Relaxed structures: Zr3Si3N8

In Zr3Si3N8, one Si atom in 6 was replaced by B or Ge. All runs used one cell of 28 atoms, in which the atoms and the lattice relaxed.

B substituting for Si in Zr3Si3N8 (R3), 1 in 6, spin-polarized, relaxed in PBE (VASP):
28
Lattice="4.5015 2.4453 -4.2255 -4.6798 2.7377 -4.234 -0.1634 5.7677 4.5789" pbc="T T T"
N -0.1 5.186 -7.917
N -0.423 5.277 -4.993
Zr 1.447 4.472 -4.919
Zr -1.785 3.85 -4.724
Zr -0.279 7.231 -4.512
N 2.008 6.385 -4.364
Si 2.804 2.142 -3.554
Si -4.188 4.517 -3.417
N 1.824 3.533 -2.961
N -2.544 4.97 -2.876
N -2.108 2.167 -2.69
N 0.461 8.111 -2.591
N 4.18 5.213 -2.286
Zr 2.57 6.56 -2.305
N -0.177 5.128 -1.597
Si 1.131 3.967 -1.396
Si -1.894 5.132 -1.243
B 0.612 7.943 -1.119
N 0.552 2.419 -0.797
N -2.88 6.59 -0.656
N 2.01 7.832 -0.629
N 2.262 4.789 -0.379
N -0.366 8.313 -0.159
Si -3.459 7.16 0.924
N -0.483 5.468 1.444
Zr 1.347 4.615 1.586
Zr -0.227 7.45 1.792
N 2.104 6.598 2.02

Ge substituting for Si in Zr3Si3N8 (R3), 1 in 6, relaxed in PBE (VASP):
28
Lattice="5.0439 2.9742 -4.2524 -4.9259 2.5721 -4.3705 0.2928 5.136 4.0664" pbc="T T T"
N 0.155 5.445 -8.262
N -0.008 5.757 -5.431
Zr -1.513 4.48 -5.128
Zr -0.605 7.628 -4.984
Zr 1.694 5.049 -4.697
N -0.089 3.024 -4.547
Si -4.155 4.205 -3.763
Si 1.646 9.262 -3.842
N 1.125 7.557 -3.5
N -2.421 4.135 -3.201
N 2.417 3.829 -2.997
N -1.433 8.761 -3.005
Zr -0.833 2.279 -2.643
N 2.663 9.446 -2.473
N 0.169 5.117 -1.969
Si -1.657 4.817 -1.728
Ge 0.952 6.975 -1.653
Si 1.424 3.878 -1.55
N 0.913 2.191 -1.123
N -2.428 6.204 -1.053
N 2.849 6.923 -1.101
N -1.687 3.393 -0.744
N 2.465 4.134 -0.207
Si 3.564 7.628 0.394
N 0.101 5.566 0.92
Zr -1.386 4.255 1.189
Zr 1.827 4.879 1.627
N -0.002 2.734 1.682
